Relaxed structures: In6N3PAs2

In In6N3PAs2, one In atom in 18 (site 1 of 6) was replaced by Mg or Zn. All runs used one cell of 36 atoms, in which the atoms and the lattice relaxed.

In6N3PAs2 (P3m1), relaxed in r2SCAN:
{"group": "P3m1", "cell": {"a": 3.869, "c": 19.533}, "sites": [["As", "1c", "2/3", "1/3", 0.2099], ["As", "1c", "2/3", "1/3", 0.5474], ["In", "1b", "1/3", "2/3", 0.1474], ["In", "1b", "1/3", "2/3", 0.4851], ["In", "1b", "1/3", "2/3", 0.8232], ["In", "1c", "2/3", "1/3", 0.0072], ["In", "1c", "2/3", "1/3", 0.3457], ["In", "1c", "2/3", "1/3", 0.6838], ["N", "1b", "1/3", "2/3", 0.037], ["N", "1b", "1/3", "2/3", 0.3743], ["N", "1b", "1/3", "2/3", 0.7116], ["P", "1c", "2/3", "1/3", 0.8765]]}

In6N3PAs2 (P3m1), relaxed in PBEsol:
{"group": "P3m1", "cell": {"a": 3.844, "c": 19.549}, "sites": [["As", "1b", "1/3", "2/3", 0.2103], ["As", "1b", "1/3", "2/3", 0.5482], ["In", "1b", "1/3", "2/3", 0.0069], ["In", "1b", "1/3", "2/3", 0.346], ["In", "1b", "1/3", "2/3", 0.6847], ["In", "1c", "2/3", "1/3", 0.1463], ["In", "1c", "2/3", "1/3", 0.4845], ["In", "1c", "2/3", "1/3", 0.823], ["N", "1c", "2/3", "1/3", 0.0365], ["N", "1c", "2/3", "1/3", 0.3741], ["N", "1c", "2/3", "1/3", 0.7117], ["P", "1b", "1/3", "2/3", 0.8768]]}

In6N3PAs2 (P3m1), relaxed in r2SCAN+D4:
{"group": "P3m1", "cell": {"a": 3.855, "c": 19.483}, "sites": [["As", "1c", "2/3", "1/3", 0.4524], ["As", "1c", "2/3", "1/3", 0.7899], ["In", "1b", "1/3", "2/3", 0.1769], ["In", "1b", "1/3", "2/3", 0.5149], ["In", "1b", "1/3", "2/3", 0.8527], ["In", "1c", "2/3", "1/3", 0.3162], ["In", "1c", "2/3", "1/3", 0.6543], ["In", "1c", "2/3", "1/3", 0.9928], ["N", "1b", "1/3", "2/3", 0.2885], ["N", "1b", "1/3", "2/3", 0.6258], ["N", "1b", "1/3", "2/3", 0.9631], ["P", "1c", "2/3", "1/3", 0.1234]]}

In6N3PAs2 (P3m1), relaxed in HSE06:
{"group": "P3m1", "cell": {"a": 3.865, "c": 19.468}, "sites": [["As", "1c", "2/3", "1/3", 0.4529], ["As", "1c", "2/3", "1/3", 0.7903], ["In", "1b", "1/3", "2/3", 0.1768], ["In", "1b", "1/3", "2/3", 0.5147], ["In", "1b", "1/3", "2/3", 0.8522], ["In", "1c", "2/3", "1/3", 0.3168], ["In", "1c", "2/3", "1/3", 0.6545], ["In", "1c", "2/3", "1/3", 0.9926], ["N", "1b", "1/3", "2/3", 0.2884], ["N", "1b", "1/3", "2/3", 0.6256], ["N", "1b", "1/3", "2/3", 0.9628], ["P", "1c", "2/3", "1/3", 0.1235]]}

In6N3PAs2 (P3m1), relaxed in HSE03:
{"group": "P3m1", "cell": {"a": 3.867, "c": 19.518}, "sites": [["As", "1c", "2/3", "1/3", 0.2097], ["As", "1c", "2/3", "1/3", 0.5473], ["In", "1b", "1/3", "2/3", 0.1474], ["In", "1b", "1/3", "2/3", 0.4851], ["In", "1b", "1/3", "2/3", 0.8232], ["In", "1c", "2/3", "1/3", 0.0073], ["In", "1c", "2/3", "1/3", 0.3456], ["In", "1c", "2/3", "1/3", 0.6837], ["N", "1b", "1/3", "2/3", 0.0371], ["N", "1b", "1/3", "2/3", 0.3744], ["N", "1b", "1/3", "2/3", 0.7117], ["P", "1c", "2/3", "1/3", 0.8765]]}

Mg substituting for In (site 1 of 6) in In6N3PAs2 (P3m1), 1 in 18, relaxed in r2SCAN:
{"group": "P31m", "cell": {"a": 6.646, "c": 19.61}, "sites": [["As", "3c", 0, 0.6652, 0.451], ["As", "3c", 0, 0.666, 0.7897], ["In", "1a", 0, 0, 0.5142], ["In", "1a", 0, 0, 0.8536], ["In", "2b", "1/3", "2/3", 0.1731], ["In", "2b", "1/3", "2/3", 0.5153], ["In", "2b", "1/3", "2/3", 0.8544], ["In", "3c", 0, 0.6669, 0.6544], ["In", "3c", 0, 0.6673, 0.9957], ["In", "3c", 0, 0.6681, 0.3136], ["Mg", "1a", 0, 0, 0.1865], ["N", "1a", 0, 0, 0.29], ["N", "1a", 0, 0, 0.6249], ["N", "1a", 0, 0, 0.9625], ["N", "2b", "1/3", "2/3", 0.2859], ["N", "2b", "1/3", "2/3", 0.6256], ["N", "2b", "1/3", "2/3", 0.9636], ["P", "3c", 0, 0.6836, 0.1242]]}

Mg substituting for In (site 1 of 6) in In6N3PAs2 (P3m1), 1 in 18, relaxed in PBEsol:
{"group": "P31m", "cell": {"a": 6.599, "c": 19.644}, "sites": [["As", "3c", 0, 0.6648, 0.4504], ["As", "3c", 0, 0.6657, 0.7892], ["In", "1a", 0, 0, 0.5147], ["In", "1a", 0, 0, 0.8542], ["In", "2b", "1/3", "2/3", 0.1729], ["In", "2b", "1/3", "2/3", 0.5161], ["In", "2b", "1/3", "2/3", 0.8552], ["In", "3c", 0, 0.667, 0.3133], ["In", "3c", 0, 0.667, 0.6541], ["In", "3c", 0, 0.6674, 0.9953], ["Mg", "1a", 0, 0, 0.1887], ["N", "1a", 0, 0, 0.2915], ["N", "1a", 0, 0, 0.6249], ["N", "1a", 0, 0, 0.9626], ["N", "2b", "1/3", "2/3", 0.2853], ["N", "2b", "1/3", "2/3", 0.6259], ["N", "2b", "1/3", "2/3", 0.9639], ["P", "3c", 0, 0.6869, 0.1236]]}

Mg substituting for In (site 1 of 6) in In6N3PAs2 (P3m1), 1 in 18, relaxed in r2SCAN+D4:
{"group": "P31m", "cell": {"a": 6.622, "c": 19.563}, "sites": [["As", "3c", 0, 0.6656, 0.4508], ["As", "3c", 0, 0.6661, 0.7895], ["In", "1a", 0, 0, 0.5144], ["In", "1a", 0, 0, 0.8537], ["In", "2b", "1/3", "2/3", 0.1732], ["In", "2b", "1/3", "2/3", 0.5152], ["In", "2b", "1/3", "2/3", 0.8544], ["In", "3c", 0, 0.6668, 0.6544], ["In", "3c", 0, 0.6672, 0.9956], ["In", "3c", 0, 0.668, 0.3137], ["Mg", "1a", 0, 0, 0.1868], ["N", "1a", 0, 0, 0.2902], ["N", "1a", 0, 0, 0.6251], ["N", "1a", 0, 0, 0.9626], ["N", "2b", "1/3", "2/3", 0.286], ["N", "2b", "1/3", "2/3", 0.6256], ["N", "2b", "1/3", "2/3", 0.9637], ["P", "3c", 0, 0.6842, 0.1241]]}

Mg substituting for In (site 1 of 6) in In6N3PAs2 (P3m1), 1 in 18, relaxed in HSE06:
{"group": "P31m", "cell": {"a": 6.634, "c": 19.571}, "sites": [["As", "3c", 0, 0.6655, 0.451], ["As", "3c", 0, 0.6661, 0.7898], ["In", "1a", 0, 0, 0.5143], ["In", "1a", 0, 0, 0.8538], ["In", "2b", "1/3", "2/3", 0.1729], ["In", "2b", "1/3", "2/3", 0.5152], ["In", "2b", "1/3", "2/3", 0.8545], ["In", "3c", 0, 0.6669, 0.6547], ["In", "3c", 0, 0.6672, 0.996], ["In", "3c", 0, 0.668, 0.3131], ["Mg", "1a", 0, 0, 0.1863], ["N", "1a", 0, 0, 0.2901], ["N", "1a", 0, 0, 0.6249], ["N", "1a", 0, 0, 0.9624], ["N", "2b", "1/3", "2/3", 0.2858], ["N", "2b", "1/3", "2/3", 0.6255], ["N", "2b", "1/3", "2/3", 0.9634], ["P", "3c", 0, 0.6836, 0.1242]]}

Mg substituting for In (site 1 of 6) in In6N3PAs2 (P3m1), 1 in 18, relaxed in HSE03:
{"group": "P31m", "cell": {"a": 6.639, "c": 19.607}, "sites": [["As", "3c", 0, 0.6654, 0.4509], ["As", "3c", 0, 0.6661, 0.7898], ["In", "1a", 0, 0, 0.5144], ["In", "1a", 0, 0, 0.854], ["In", "2b", "1/3", "2/3", 0.1729], ["In", "2b", "1/3", "2/3", 0.5153], ["In", "2b", "1/3", "2/3", 0.8547], ["In", "3c", 0, 0.6669, 0.6545], ["In", "3c", 0, 0.6672, 0.9959], ["In", "3c", 0, 0.668, 0.3131], ["Mg", "1a", 0, 0, 0.1865], ["N", "1a", 0, 0, 0.2901], ["N", "1a", 0, 0, 0.6249], ["N", "1a", 0, 0, 0.9625], ["N", "2b", "1/3", "2/3", 0.2857], ["N", "2b", "1/3", "2/3", 0.6255], ["N", "2b", "1/3", "2/3", 0.9635], ["P", "3c", 0, 0.6838, 0.1242]]}

Zn substituting for In (site 1 of 6) in In6N3PAs2 (P3m1), 1 in 18, relaxed in r2SCAN:
{"group": "P31m", "cell": {"a": 6.635, "c": 19.526}, "sites": [["As", "3c", 0, 0.6651, 0.7903], ["As", "3c", 0, 0.6666, 0.4497], ["In", "1a", 0, 0, 0.5142], ["In", "1a", 0, 0, 0.8539], ["In", "2b", "1/3", "2/3", 0.1728], ["In", "2b", "1/3", "2/3", 0.5141], ["In", "2b", "1/3", "2/3", 0.8558], ["In", "3c", 0, 0.6664, 0.6544], ["In", "3c", 0, 0.6689, 0.9973], ["In", "3c", 0, 0.6692, 0.3115], ["N", "1a", 0, 0, 0.2854], ["N", "1a", 0, 0, 0.6253], ["N", "1a", 0, 0, 0.9633], ["N", "2b", "1/3", "2/3", 0.2855], ["N", "2b", "1/3", "2/3", 0.6251], ["N", "2b", "1/3", "2/3", 0.9656], ["P", "3c", 0, 0.6926, 0.1269], ["Zn", "1a", 0, 0, 0.1828]]}

Zn substituting for In (site 1 of 6) in In6N3PAs2 (P3m1), 1 in 18, relaxed in PBEsol:
{"group": "P31m", "cell": {"a": 6.592, "c": 19.532}, "sites": [["As", "3c", 0, 0.6641, 0.79], ["As", "3c", 0, 0.6666, 0.449], ["In", "1a", 0, 0, 0.5148], ["In", "1a", 0, 0, 0.8543], ["In", "2b", "1/3", "2/3", 0.1726], ["In", "2b", "1/3", "2/3", 0.5147], ["In", "2b", "1/3", "2/3", 0.8569], ["In", "3c", 0, 0.6663, 0.654], ["In", "3c", 0, 0.6684, 0.311], ["In", "3c", 0, 0.6692, 0.9973], ["N", "1a", 0, 0, 0.2857], ["N", "1a", 0, 0, 0.6255], ["N", "1a", 0, 0, 0.9635], ["N", "2b", "1/3", "2/3", 0.285], ["N", "2b", "1/3", "2/3", 0.6253], ["N", "2b", "1/3", "2/3", 0.9663], ["P", "3c", 0, 0.6953, 0.1266], ["Zn", "1a", 0, 0, 0.1842]]}

Zn substituting for In (site 1 of 6) in In6N3PAs2 (P3m1), 1 in 18, relaxed in r2SCAN+D4:
{"group": "P31m", "cell": {"a": 6.611, "c": 19.471}, "sites": [["As", "3c", 0, 0.6651, 0.7901], ["As", "3c", 0, 0.6666, 0.4494], ["In", "1a", 0, 0, 0.5142], ["In", "1a", 0, 0, 0.854], ["In", "2b", "1/3", "2/3", 0.1728], ["In", "2b", "1/3", "2/3", 0.5141], ["In", "2b", "1/3", "2/3", 0.8559], ["In", "3c", 0, 0.6664, 0.6544], ["In", "3c", 0, 0.6689, 0.9973], ["In", "3c", 0, 0.6691, 0.3115], ["N", "1a", 0, 0, 0.2856], ["N", "1a", 0, 0, 0.6253], ["N", "1a", 0, 0, 0.9634], ["N", "2b", "1/3", "2/3", 0.2856], ["N", "2b", "1/3", "2/3", 0.6252], ["N", "2b", "1/3", "2/3", 0.9658], ["P", "3c", 0, 0.693, 0.1268], ["Zn", "1a", 0, 0, 0.1831]]}

Zn substituting for In (site 1 of 6) in In6N3PAs2 (P3m1), 1 in 18, relaxed in HSE06:
{"group": "P31m", "cell": {"a": 6.624, "c": 19.496}, "sites": [["As", "3c", 0, 0.6652, 0.7903], ["As", "3c", 0, 0.6665, 0.4499], ["In", "1a", 0, 0, 0.5143], ["In", "1a", 0, 0, 0.8541], ["In", "2b", "1/3", "2/3", 0.1725], ["In", "2b", "1/3", "2/3", 0.5144], ["In", "2b", "1/3", "2/3", 0.8558], ["In", "3c", 0, 0.6665, 0.6547], ["In", "3c", 0, 0.6687, 0.9974], ["In", "3c", 0, 0.6691, 0.3112], ["N", "1a", 0, 0, 0.2863], ["N", "1a", 0, 0, 0.6252], ["N", "1a", 0, 0, 0.9632], ["N", "2b", "1/3", "2/3", 0.2854], ["N", "2b", "1/3", "2/3", 0.6251], ["N", "2b", "1/3", "2/3", 0.9652], ["P", "3c", 0, 0.6911, 0.1266], ["Zn", "1a", 0, 0, 0.183]]}

Zn substituting for In (site 1 of 6) in In6N3PAs2 (P3m1), 1 in 18, relaxed in HSE03:
{"group": "P31m", "cell": {"a": 6.63, "c": 19.53}, "sites": [["As", "3c", 0, 0.6651, 0.7903], ["As", "3c", 0, 0.6665, 0.4498], ["In", "1a", 0, 0, 0.5144], ["In", "1a", 0, 0, 0.8542], ["In", "2b", "1/3", "2/3", 0.1726], ["In", "2b", "1/3", "2/3", 0.5144], ["In", "2b", "1/3", "2/3", 0.856], ["In", "3c", 0, 0.6664, 0.6545], ["In", "3c", 0, 0.6688, 0.9974], ["In", "3c", 0, 0.6691, 0.3113], ["N", "1a", 0, 0, 0.2862], ["N", "1a", 0, 0, 0.6252], ["N", "1a", 0, 0, 0.9632], ["N", "2b", "1/3", "2/3", 0.2853], ["N", "2b", "1/3", "2/3", 0.6251], ["N", "2b", "1/3", "2/3", 0.9653], ["P", "3c", 0, 0.6913, 0.1265], ["Zn", "1a", 0, 0, 0.1831]]}
